Relaxed structures: Al3NAs2

A uniaxial stress strained Al3NAs2 along [110]. Positive strain is tensile. Indices refer to the conventional cell of the ordered crystal (I-4m2). The atoms and the rest of the lattice relaxed, so that the only stress is the imposed one.

Al3NAs2 (I-4m2), relaxed in AM05 (VASP):
{"group": "I-4m2", "cell": {"a": 3.747, "c": 15.123}, "sites": [["Al", "2b", 0, 0, 0.5], ["Al", "4e", 0, 0, 0.1984], ["As", "4f", 0, 0.5, 0.5988], ["N", "2c", 0, 0.5, 0.25]]}

Al3NAs2 (I-4m2), relaxed in mBEEF (VASP):
{"group": "I-4m2", "cell": {"a": 3.722, "c": 15.273}, "sites": [["Al", "2b", 0, 0, 0.5], ["Al", "4e", 0, 0, 0.1958], ["As", "4f", 0, 0.5, 0.5975], ["N", "2c", 0, 0.5, 0.25]]}

Al3NAs2 (I-4m2), -1.5% uniaxial strain along [110], relaxed in r2SCAN (VASP):
{"group": "F222", "cell": {"a": 5.192, "b": 5.288, "c": 15.408}, "sites": [["Al", "4b", 0, 0, 0.5], ["Al", "8g", 0, 0, 0.1954], ["As", "8h", 0.25, 0.25, 0.5974], ["N", "4c", 0.25, 0.25, 0.25]]}

Al3NAs2 (I-4m2), -1.5% uniaxial strain along [110], relaxed in PBEsol (Quantum ESPRESSO):
{"group": "F222", "cell": {"a": 5.214, "b": 5.308, "c": 15.287}, "sites": [["Al", "4b", 0, 0, 0.5], ["Al", "8g", 0, 0, 0.1971], ["As", "8h", 0.25, 0.25, 0.5981], ["N", "4c", 0.25, 0.25, 0.25]]}

Al3NAs2 (I-4m2), -1.5% uniaxial strain along [110], relaxed in AM05 (VASP):
{"group": "F222", "cell": {"a": 5.22, "b": 5.313, "c": 15.251}, "sites": [["Al", "4b", 0, 0, 0.5], ["Al", "8g", 0, 0, 0.1978], ["As", "8h", 0.25, 0.25, 0.5984], ["N", "4c", 0.25, 0.25, 0.25]]}

Al3NAs2 (I-4m2), -1.5% uniaxial strain along [110], relaxed in mBEEF (VASP):
{"group": "F222", "cell": {"a": 5.185, "b": 5.28, "c": 15.381}, "sites": [["Al", "4b", 0, 0, 0.5], ["Al", "8g", 0, 0, 0.1953], ["As", "8h", 0.25, 0.25, 0.5973], ["N", "4c", 0.25, 0.25, 0.25]]}

Al3NAs2 (I-4m2), -0.75% uniaxial strain along [110], relaxed in r2SCAN (VASP):
{"group": "F222", "cell": {"a": 5.232, "b": 5.279, "c": 15.353}, "sites": [["Al", "4b", 0, 0, 0.5], ["Al", "8g", 0, 0, 0.1956], ["As", "8h", 0.25, 0.25, 0.5975], ["N", "4c", 0.25, 0.25, 0.25]]}

Al3NAs2 (I-4m2), -0.75% uniaxial strain along [110], relaxed in PBEsol (Quantum ESPRESSO):
{"group": "F222", "cell": {"a": 5.253, "b": 5.3, "c": 15.224}, "sites": [["Al", "4b", 0, 0, 0.5], ["Al", "8g", 0, 0, 0.1974], ["As", "8h", 0.25, 0.25, 0.5983], ["N", "4c", 0.25, 0.25, 0.25]]}

Al3NAs2 (I-4m2), -0.75% uniaxial strain along [110], relaxed in AM05 (VASP):
{"group": "F222", "cell": {"a": 5.26, "b": 5.306, "c": 15.186}, "sites": [["Al", "4b", 0, 0, 0.5], ["Al", "8g", 0, 0, 0.1981], ["As", "8h", 0.25, 0.25, 0.5986], ["N", "4c", 0.25, 0.25, 0.25]]}

Al3NAs2 (I-4m2), -0.75% uniaxial strain along [110], relaxed in mBEEF (VASP):
{"group": "F222", "cell": {"a": 5.225, "b": 5.272, "c": 15.326}, "sites": [["Al", "4b", 0, 0, 0.5], ["Al", "8g", 0, 0, 0.1956], ["As", "8h", 0.25, 0.25, 0.5974], ["N", "4c", 0.25, 0.25, 0.25]]}

Al3NAs2 (I-4m2), +0.75% uniaxial strain along [110], relaxed in r2SCAN (VASP):
{"group": "F222", "cell": {"a": 5.263, "b": 5.311, "c": 15.246}, "sites": [["Al", "4b", 0, 0, 0.5], ["Al", "8g", 0, 0, 0.1961], ["As", "8h", 0.25, 0.25, 0.0977], ["N", "4d", 0.25, 0.25, 0.75]]}

Al3NAs2 (I-4m2), +0.75% uniaxial strain along [110], relaxed in PBEsol (Quantum ESPRESSO):
{"group": "F222", "cell": {"a": 5.286, "b": 5.333, "c": 15.101}, "sites": [["Al", "4b", 0, 0, 0.5], ["Al", "8g", 0, 0, 0.1981], ["As", "8h", 0.25, 0.25, 0.0986], ["N", "4d", 0.25, 0.25, 0.75]]}

Al3NAs2 (I-4m2), +0.75% uniaxial strain along [110], relaxed in AM05 (VASP):
{"group": "F222", "cell": {"a": 5.293, "b": 5.339, "c": 15.058}, "sites": [["Al", "4b", 0, 0, 0.5], ["Al", "8g", 0, 0, 0.1988], ["As", "8h", 0.25, 0.25, 0.0989], ["N", "4d", 0.25, 0.25, 0.75]]}

Al3NAs2 (I-4m2), +0.75% uniaxial strain along [110], relaxed in mBEEF (VASP):
{"group": "F222", "cell": {"a": 5.257, "b": 5.304, "c": 15.22}, "sites": [["Al", "4b", 0, 0, 0.5], ["Al", "8g", 0, 0, 0.196], ["As", "8h", 0.25, 0.25, 0.0977], ["N", "4d", 0.25, 0.25, 0.75]]}

Al3NAs2 (I-4m2), +1.5% uniaxial strain along [110], relaxed in r2SCAN (VASP):
{"group": "F222", "cell": {"a": 5.257, "b": 5.35, "c": 15.192}, "sites": [["Al", "4b", 0, 0, 0.5], ["Al", "8g", 0, 0, 0.1963], ["As", "8h", 0.25, 0.25, 0.0978], ["N", "4d", 0.25, 0.25, 0.75]]}

Al3NAs2 (I-4m2), +1.5% uniaxial strain along [110], relaxed in PBEsol (Quantum ESPRESSO):
{"group": "F222", "cell": {"a": 5.28, "b": 5.372, "c": 15.041}, "sites": [["Al", "4b", 0, 0, 0.5], ["Al", "8g", 0, 0, 0.1984], ["As", "8h", 0.25, 0.25, 0.0987], ["N", "4d", 0.25, 0.25, 0.75]]}

Al3NAs2 (I-4m2), +1.5% uniaxial strain along [110], relaxed in AM05 (VASP):
{"group": "F222", "cell": {"a": 5.287, "b": 5.379, "c": 14.996}, "sites": [["Al", "4b", 0, 0, 0.5], ["Al", "8g", 0, 0, 0.1991], ["As", "8h", 0.25, 0.25, 0.0991], ["N", "4d", 0.25, 0.25, 0.75]]}

Al3NAs2 (I-4m2), +1.5% uniaxial strain along [110], relaxed in mBEEF (VASP):
{"group": "F222", "cell": {"a": 5.25, "b": 5.343, "c": 15.169}, "sites": [["Al", "4b", 0, 0, 0.5], ["Al", "8g", 0, 0, 0.1962], ["As", "8h", 0.25, 0.25, 0.0978], ["N", "4d", 0.25, 0.25, 0.75]]}

Al3NAs2 (I-4m2), +1.5% uniaxial strain along [110], other dimensions held, relaxed in r2SCAN (VASP):
{"group": "F222", "cell": {"a": 5.271, "b": 5.35, "c": 15.299}, "sites": [["Al", "4b", 0, 0, 0.5], ["Al", "8g", 0, 0, 0.1958], ["As", "8h", 0.25, 0.25, 0.0976], ["N", "4d", 0.25, 0.25, 0.75]]}

Al3NAs2 (I-4m2), +1.5% uniaxial strain along [110], other dimensions held, relaxed in PBEsol (Quantum ESPRESSO):
{"group": "F222", "cell": {"a": 5.293, "b": 5.372, "c": 15.162}, "sites": [["Al", "4b", 0, 0, 0.5], ["Al", "8g", 0, 0, 0.1978], ["As", "8h", 0.25, 0.25, 0.0985], ["N", "4d", 0.25, 0.25, 0.75]]}

Al3NAs2 (I-4m2), +1.5% uniaxial strain along [110], other dimensions held, relaxed in AM05 (VASP):
{"group": "F222", "cell": {"a": 5.3, "b": 5.379, "c": 15.12}, "sites": [["Al", "4b", 0, 0, 0.5], ["Al", "8g", 0, 0, 0.1985], ["As", "8h", 0.25, 0.25, 0.0988], ["N", "4d", 0.25, 0.25, 0.75]]}

Al3NAs2 (I-4m2), +1.5% uniaxial strain along [110], other dimensions held, relaxed in mBEEF (VASP):
{"group": "F222", "cell": {"a": 5.264, "b": 5.343, "c": 15.272}, "sites": [["Al", "4b", 0, 0, 0.5], ["Al", "8g", 0, 0, 0.1957], ["As", "8h", 0.25, 0.25, 0.0976], ["N", "4d", 0.25, 0.25, 0.75]]}
